Crystal record: CoNiCu3 (R3m)

The starting structure is that of Cu (Fm-3m), with 1/5 of the Cu replaced by Ni and 1/5 of the Cu replaced by Co in one ordered arrangement.

Structure relaxed by r2SCAN in our DFT code. Also run on that structure: the hybrid HSE06 (our DFT code). Relaxed separately: PBEsol (our DFT code) and the machine-learned potential MACE-MPA-0.

Computing times, on virtual CPUs of a shared AMD EPYC server
Method | k-points | One run
r2SCAN (our DFT code) | 16×16×16 | 50 s on 16 CPUs
r2SCAN (VASP) | 16×16×16 | not given
PBEsol (our DFT code) | 16×16×16 | 91 s on 8 CPUs
r2SCAN+rVV10 (our DFT code) | 16×16×16 | 4.4 min on 4 CPUs
HSE06 (our DFT code) | 15×15×15 | 3.7 min on 16 CPUs
HISS (our DFT code) | 15×15×15 | 3.7 min on 16 CPUs
MACE-MPA-0 | n/a | under 1 s on 1 CPU
One run is the wall time to compute the 5-atom cell from scratch, at fixed geometry with those k-points, plus any analysis of its bands, orbitals and charges, which differs between methods.

r2SCAN tends to overstate a metal's moments. HSE06 tends to make a metal's bands too wide and its moments too large, so a GGA is often nearer to measurement. The density of states is a broadened average over interpolated bands, and can be 20% or more from the value at the Fermi level itself. The spins were started parallel, and another order may lie lower. A review of the runs doubts the formation energy from HSE06 (our DFT code) and HISS (our DFT code), as the run may have ended in a false, metastable or unconverged electronic or spin state.

The crystal is trigonal (R3m). Its primitive cell in JSON:
{"lattice_angstrom": [[1.2427, 2.1525, 0.0], [-1.2427, 2.1525, 0.0], [0.0, -1.435, 10.3919]], "species": ["Co", "Ni", "Cu", "Cu", "Cu"], "fractional": [[0.3996, 0.3996, 0.1989], [0.5998, 0.5998, 0.7995], [0.9989, 0.9989, 0.9966], [0.2011, 0.2011, 0.6034], [0.8005, 0.8005, 0.4016]]}

At 0 K, MACE-MPA-0 finds no imaginary vibration in a supercell of 80 atoms. In r2SCAN it is unstable against its elements.

Formation energy (eV/atom): r2SCAN gives 0.061, PBEsol gives 0.063, MACE-MPA-0 gives 0.061
Spin moment per atom (μB): r2SCAN gives 0.43, HSE06 gives 0.56, PBEsol gives 0.31
Volume per atom (Å³): r2SCAN gives 11.12, PBEsol gives 10.90, MACE-MPA-0 gives 11.46
Bulk modulus (GPa): MACE-MPA-0 gives 157
Density of states at E_F (states/eV per atom): r2SCAN gives 0.55, HSE06 gives 0.26, PBEsol gives 0.80

It has no band gap in r2SCAN, and the states at the Fermi level are mainly Ni d and Co d. It has none in HSE06 or HISS either.